Relaxed structures: LiCdAs

In LiCdAs, every As atom was replaced by P or Bi. Each began in the structure of LiCdAs, and the atoms and the lattice relaxed within its symmetry.

LiCdAs (F-43m), relaxed in LDA (ABINIT):
{"group": "F-43m", "cell": {"a": 6.151}, "sites": [["As", "4c", 0.25, 0.25, 0.25], ["Cd", "4a", 0, 0, 0], ["Li", "4b", 0, 0, 0.5]]}

LiCdAs (F-43m), relaxed in r2SCAN (GPAW):
{"group": "F-43m", "cell": {"a": 6.279}, "sites": [["As", "4c", 0.25, 0.25, 0.25], ["Cd", "4a", 0, 0, 0], ["Li", "4b", 0, 0, 0.5]]}

LiCdP (F-43m), relaxed in LDA (ABINIT):
{"group": "F-43m", "cell": {"a": 5.964}, "sites": [["Cd", "4a", 0, 0, 0], ["Li", "4b", 0, 0, 0.5], ["P", "4c", 0.25, 0.25, 0.25]]}

LiCdBi (F-43m), relaxed in LDA (ABINIT):
{"group": "F-43m", "cell": {"a": 6.708}, "sites": [["Bi", "4c", 0.25, 0.25, 0.25], ["Cd", "4a", 0, 0, 0], ["Li", "4b", 0, 0, 0.5]]}

LiCdBi (F-43m), relaxed in r2SCAN (GPAW):
{"group": "F-43m", "cell": {"a": 6.855}, "sites": [["Bi", "4c", 0.25, 0.25, 0.25], ["Cd", "4a", 0, 0, 0], ["Li", "4b", 0, 0, 0.5]]}

LiCdP (F-43m), held on the lattice of LiCdAs, relaxed in PBEsol (VASP):
{"group": "F-43m", "cell": {"a": 6.24}, "sites": [["Cd", "4a", 0, 0, 0], ["Li", "4b", 0, 0, 0.5], ["P", "4c", 0.25, 0.25, 0.25]]}

LiCdP (F-43m), held on the lattice of LiCdAs, relaxed in LDA (ABINIT):
{"group": "F-43m", "cell": {"a": 6.151}, "sites": [["Cd", "4a", 0, 0, 0], ["Li", "4b", 0, 0, 0.5], ["P", "4c", 0.25, 0.25, 0.25]]}

LiCdP (F-43m), held on the lattice of LiCdAs, relaxed in r2SCAN (GPAW):
{"group": "F-43m", "cell": {"a": 6.28}, "sites": [["Cd", "4a", 0, 0, 0], ["Li", "4b", 0, 0, 0.5], ["P", "4c", 0.25, 0.25, 0.25]]}
